Relaxed structures: Mg2Sn

One point defect at a time was put into Mg2Sn: Mg vacancy; Sn-on-Mg antisite; Mg interstitial. The perfect cell has 24 atoms. Its lattice was held, and the atoms relaxed.

A neutral Mg vacancy in Mg2Sn (Fm-3m), 24-atom cell, relaxed in PBE (GPAW):
{"group": "F-43m", "cell": {"a": 13.604}, "sites": [["Mg", "4a", 0, 0, 0], ["Mg", "4b", 0, 0, 0.5], ["Mg", "4d", 0.25, 0.25, 0.75], ["Mg", "24f", 0, 0, 0.2525], ["Mg", "24g", 0.0043, 0.25, 0.25], ["Sn", "16e", 0.1253, 0.1253, 0.8747], ["Sn", "16e", 0.1262, 0.1262, 0.3738]]}

A neutral Mg vacancy in Mg2Sn (Fm-3m), 24-atom cell, relaxed in SCAN (VASP):
{"group": "F-43m", "cell": {"a": 13.518}, "sites": [["Mg", "4b", 0, 0, 0.5], ["Mg", "4c", 0.25, 0.25, 0.25], ["Mg", "4d", 0.25, 0.25, 0.75], ["Mg", "24f", 0, 0, 0.2452], ["Mg", "24g", 0.002, 0.25, 0.75], ["Sn", "16e", 0.1243, 0.1243, 0.8757], ["Sn", "16e", 0.1246, 0.1246, 0.3754]]}

A neutral Sn-on-Mg antisite in Mg2Sn (Fm-3m), 24-atom cell, relaxed in PBE (GPAW):
{"group": "F-43m", "cell": {"a": 13.604}, "sites": [["Mg", "4a", 0, 0, 0], ["Mg", "4b", 0, 0, 0.5], ["Mg", "4d", 0.25, 0.25, 0.75], ["Mg", "24f", 0, 0, 0.2484], ["Mg", "24g", 0.0014, 0.25, 0.75], ["Sn", "4c", 0.25, 0.25, 0.25], ["Sn", "16e", 0.1222, 0.1222, 0.3778], ["Sn", "16e", 0.1249, 0.1249, 0.8751]]}

A neutral Sn-on-Mg antisite in Mg2Sn (Fm-3m), 24-atom cell, relaxed in PBEsol (VASP):
{"group": "F-43m", "cell": {"a": 13.481}, "sites": [["Mg", "4a", 0, 0, 0], ["Mg", "4b", 0, 0, 0.5], ["Mg", "4c", 0.25, 0.25, 0.25], ["Mg", "24f", 0, 0, 0.2484], ["Mg", "24g", 0.0013, 0.25, 0.25], ["Sn", "4d", 0.25, 0.25, 0.75], ["Sn", "16e", 0.1224, 0.1224, 0.6224], ["Sn", "16e", 0.125, 0.125, 0.125]]}

A neutral Sn-on-Mg antisite in Mg2Sn (Fm-3m), 24-atom cell, relaxed in SCAN (VASP):
{"group": "F-43m", "cell": {"a": 13.518}, "sites": [["Mg", "4b", 0, 0, 0.5], ["Mg", "4c", 0.25, 0.25, 0.25], ["Mg", "4d", 0.25, 0.25, 0.75], ["Mg", "24f", 0, 0, 0.2509], ["Mg", "24g", 0.0015, 0.25, 0.25], ["Sn", "4a", 0, 0, 0], ["Sn", "16e", 0.125, 0.125, 0.375], ["Sn", "16e", 0.1278, 0.1278, 0.8722]]}

A neutral Mg interstitial in Mg2Sn (Fm-3m), 24-atom cell, relaxed in PBE (GPAW):
{"group": "Fm-3m", "cell": {"a": 13.604}, "sites": [["Mg", "4b", 0, 0, 0.5], ["Mg", "32f", 0.1243, 0.1243, 0.1243], ["Mg", "32f", 0.1294, 0.1294, 0.3706], ["Sn", "8c", 0.25, 0.25, 0.25], ["Sn", "24e", 0, 0, 0.2525]]}

A neutral Mg interstitial in Mg2Sn (Fm-3m), 24-atom cell, relaxed in PBEsol (VASP):
{"group": "Fm-3m", "cell": {"a": 13.481}, "sites": [["Mg", "4a", 0, 0, 0], ["Mg", "32f", 0.1242, 0.1242, 0.3758], ["Mg", "32f", 0.1296, 0.1296, 0.1296], ["Sn", "8c", 0.25, 0.25, 0.25], ["Sn", "24e", 0, 0, 0.2471]]}

A neutral Mg interstitial in Mg2Sn (Fm-3m), 24-atom cell, relaxed in SCAN (VASP):
{"group": "Fm-3m", "cell": {"a": 13.518}, "sites": [["Mg", "4a", 0, 0, 0], ["Mg", "32f", 0.1243, 0.1243, 0.3757], ["Mg", "32f", 0.1293, 0.1293, 0.1293], ["Sn", "8c", 0.25, 0.25, 0.25], ["Sn", "24e", 0, 0, 0.2477]]}
